Relaxed structures: CoTeBr

In CoTeBr, one Te atom in 12 was replaced by Cl or I. All runs used one cell of 36 atoms, in which the atoms and the lattice relaxed.

CoTeBr (Cm), relaxed in rVV10:
{"group": "Cm", "cell": {"a": 6.352, "b": 3.669, "c": 6.524, "beta": 108.9}, "sites": [["Br", "2a", 0.2548, 0, 0.7637], ["Co", "2a", 0.0002, 0, 0.0005], ["Te", "2a", 0.2416, 0.5, 0.2255]]}

Cl substituting for Te in CoTeBr (Cm), 1 in 12, spin-polarized, relaxed in r2SCAN+rVV10:
36
Lattice="-7.2308 -2.0685 6.2693 1.824 -7.2963 -6.2693 3.6148 -8.3302 6.2483" pbc="T T T"
Br -0.056 -10.442 -1.467
Br 1.777 -7.269 -1.505
Br -1.8 -7.288 -1.418
Br 0.005 -4.162 -1.418
Co 3.638 -12.501 -0.03
Co -1.816 -9.377 -0.03
Co 1.839 -9.35 0.003
Co -3.587 -6.252 -0.011
Co 0.01 -6.249 -0.023
Co -1.786 -3.133 -0.011
Te 3.634 -14.584 1.368
Te 1.798 -11.575 1.417
Te -1.796 -11.449 1.354
Te -3.602 -8.339 1.379
Te -0.087 -8.307 1.43
Te -1.777 -5.217 1.382
Te 1.744 -5.136 1.43
Te 0.014 -2.075 1.379
Br -1.802 -15.606 4.819
Br -3.603 -12.517 4.777
Br 0.091 -12.539 4.806
Br -1.775 -9.351 4.777
Br 1.8 -9.367 4.819
Br 0.015 -6.252 4.838
Br -3.622 -6.164 4.802
Br -5.447 -3.098 4.823
Co -1.828 -11.431 6.24
Co 0.008 -8.333 6.239
Co 3.604 -8.324 6.235
Co -5.425 -5.172 6.24
Co -1.832 -5.185 6.212
Co -3.621 -8.351 6.273
Cl -3.6 -10.408 7.566
Te -1.762 -13.607 7.668
Te 0.089 -10.4 7.668
Te -1.715 -7.203 7.686

Cl substituting for Te in CoTeBr (Cm), 1 in 12, spin-polarized, relaxed in rVV10 (doubtful):
36
Lattice="-7.3129 -2.1309 6.1397 1.8111 -7.3986 -6.1397 3.6534 -8.4623 6.1556" pbc="T T T"
Co 1.813 -7.4 -6.115
Br 1.809 -7.397 -1.484
Br -0.002 -10.573 -1.415
Br -1.853 -7.398 -1.441
Br -0.021 -4.226 -1.441
Co -0.021 -12.694 0.031
Co 3.638 -12.685 0.027
Co -1.845 -9.52 0.027
Co 1.824 -9.531 -0.004
Co -3.673 -6.356 0.02
Co 0.002 -6.354 0.015
Co -1.834 -3.171 0.02
Te 3.629 -14.801 1.421
Te -1.852 -11.637 1.417
Te 1.812 -11.63 1.421
Te -3.673 -8.466 1.414
Te 0.009 -8.462 1.408
Te -1.835 -5.293 1.409
Te 1.831 -5.306 1.408
Te -0.007 -2.115 1.414
Br -1.837 -15.893 4.702
Br -3.671 -12.737 4.651
Br -1.809 -9.511 4.651
Br 1.842 -9.521 4.702
Br -3.659 -6.372 4.725
Br 0.001 -6.354 4.711
Br -5.478 -3.19 4.697
Br -0.072 -12.664 4.753
Co -1.846 -11.64 6.117
Co -3.648 -8.474 6.135
Co -0.011 -8.468 6.166
Co -5.493 -5.302 6.167
Cl -3.629 -10.611 7.216
Te -1.858 -13.742 7.549
Te -0.032 -10.579 7.549
Te -1.837 -7.415 7.561

I substituting for Te in CoTeBr (Cm), 1 in 12, spin-polarized, relaxed in r2SCAN+rVV10:
36
Lattice="-7.2012 -2.1041 6.2749 1.7784 -7.2885 -6.2749 3.6196 -8.3515 6.3194" pbc="T T T"
Br -0.083 -10.458 -1.494
Br 1.783 -7.291 -1.495
Br -1.803 -7.291 -1.427
Br -0.01 -4.186 -1.427
Co 3.595 -12.517 0.027
Co -1.842 -9.386 -0.029
Co 1.761 -9.392 -0.027
Co -3.598 -6.281 -0.008
Co 0.012 -6.269 -0.018
Co -1.782 -3.136 -0.008
Te -1.834 -11.465 1.344
Te 3.589 -14.595 1.423
Te -3.625 -8.358 1.38
Te -0.118 -8.325 1.45
Te -1.785 -5.231 1.381
Te 1.728 -5.128 1.45
Te 0.003 -2.074 1.38
Te 1.723 -11.608 1.45
Br -3.609 -6.196 4.781
Br -5.412 -3.137 4.84
Br -1.808 -15.647 4.895
Br -3.545 -12.553 4.878
Br -0.012 -12.516 4.935
Br -1.747 -9.438 4.878
Br 1.801 -9.396 4.895
Br 0.024 -6.276 4.861
Co -3.61 -8.326 6.248
Co -5.416 -5.208 6.245
Co -1.827 -5.207 6.205
Co -1.729 -11.525 6.321
Co 0.013 -8.352 6.302
Co 3.61 -8.346 6.305
Te -1.777 -13.618 7.7
Te 0.059 -10.438 7.7
Te -1.709 -7.185 7.725
I -3.468 -10.521 7.889

I substituting for Te in CoTeBr (Cm), 1 in 12, spin-polarized, relaxed in rVV10 (doubtful):
36
Lattice="-7.3513 -2.1371 6.148 1.8249 -7.435 -6.148 3.673 -8.502 6.1598" pbc="T T T"
Co 1.824 -7.434 -6.142
Br -0.017 -10.63 -1.458
Br -1.854 -7.438 -1.461
Br -0.012 -4.248 -1.461
Br 1.828 -7.437 -1.448
Co 3.661 -12.749 0.016
Co -1.867 -9.564 -0.002
Co 1.792 -9.59 0.014
Co -3.678 -6.4 0.004
Co 0.002 -6.382 0.004
Co -1.823 -3.187 0.004
Te 3.655 -14.873 1.404
Te -1.86 -11.689 1.379
Te 1.791 -11.725 1.401
Te -3.692 -8.515 1.393
Te -0.037 -8.507 1.39
Te -1.837 -5.321 1.387
Te 1.822 -5.287 1.39
Te 0.002 -2.117 1.393
Br -1.847 -15.952 4.701
Br -3.688 -12.776 4.702
Br -0.05 -12.734 4.736
Br -1.833 -9.562 4.702
Br 1.838 -9.569 4.701
Br -3.681 -6.38 4.69
Br 0.004 -6.383 4.697
Br -5.512 -3.199 4.687
Co -1.794 -11.727 6.149
Co -5.528 -5.31 6.146
Co -1.851 -5.313 6.129
Co -3.677 -8.466 6.162
Co -0.006 -8.505 6.164
Te -1.838 -13.851 7.546
Te 0.023 -10.627 7.546
Te -1.828 -7.398 7.549
I -3.63 -10.667 7.596
